Relaxed structures: MgTiO3

In MgTiO3, every Ti atom was replaced by Si, Ge or Sn. Each began in the structure of MgTiO3, and the atoms and the lattice relaxed within its symmetry.

MgGeO3 (R-3), held on the lattice of MgTiO3, relaxed in LDA:
{"group": "R-3", "cell": {"a": 5.0, "c": 13.684}, "sites": [["Ge", "6c", 0, 0, 0.1534], ["Mg", "6c", 0, 0, 0.3597], ["O", "18f", 0.0186, 0.6408, 0.4225]]}
